Triclinic Mg6SO3Se2 from first principles

Mg6SO3Se2 was derived from Mg3S2Se (Cc) by replacing 75% of the S by O in an ordered pattern.

Method
HSE06: hybrid DFT (our DFT code), gave the structure
r2SCAN: meta-GGA DFT (our DFT code), relaxed for itself
SevenNet-l3i5: machine-learned potential, relaxed for itself

Computing times, on virtual CPUs of a shared AMD EPYC server
Method | k-points | One run
HSE06 (our DFT code) | 3×3×3 | 2.2 min on 1 CPU
r2SCAN (our DFT code) | 5×5×4 | 2.8 min on 1 CPU
mBJ (VASP) | 5×5×4 | not given
SevenNet-l3i5 | n/a | under 1 s on 1 CPU
One run is the wall time to compute the 12-atom cell from scratch, at fixed geometry with those k-points, plus any analysis of its bands, orbitals and charges, which differs between methods. Semilocal runs correct the energies, forces and stresses of HSE06 (our DFT code) for a coarse k-mesh, and a single run's time leaves them out.

The formation energy's elemental references include the S8 molecule. The HSE06 k-mesh is coarse, which can put its gap about 0.05 eV off.

Structure
The crystal is triclinic, P1 (No. 1), with a = 6.192 Å, b = 6.220 Å, c = 6.412 Å, α = 61.0°, β = 82.4°, γ = 73.8°. Its sites are Mg (0.039, 0.074, 0.790), (0.458, 0.875, 0.161), (0.525, 0.252, 0.574), (0.024, 0.806, 0.482), (0.963, 0.389, 0.227), (0.460, 0.669, 0.766); O (0.364, 0.647, 0.495), (0.877, 0.121, 0.521), (0.373, 0.972, 0.823); S (0.864, 0.816, 0.154); Se (0.872, 0.471, 0.819), (0.383, 0.296, 0.187).

Properties
Property | Method and value
Band gap (eV) | HSE06 gives 2.72, r2SCAN gives 2.34
Formation energy (eV/atom) | HSE06 gives −1.932, r2SCAN gives −2.042, SevenNet-l3i5 gives −1.807
Volume per atom (Å³) | HSE06 gives 17.28, r2SCAN gives 17.30, SevenNet-l3i5 gives 17.85
Bulk modulus (GPa) | SevenNet-l3i5 gives 63
Harmonic-mean electron mass (m_e) | r2SCAN gives 0.263
Harmonic-mean hole mass (m_e) | r2SCAN gives 1.01

In HSE06 the gap is indirect.

Stability
At 0 K, HSE06 finds no imaginary vibration at the zone centre. Its HSE06 energy of mixing from Mg3S2Se and Mg3O2Se in the Cc structure is +43 meV/atom.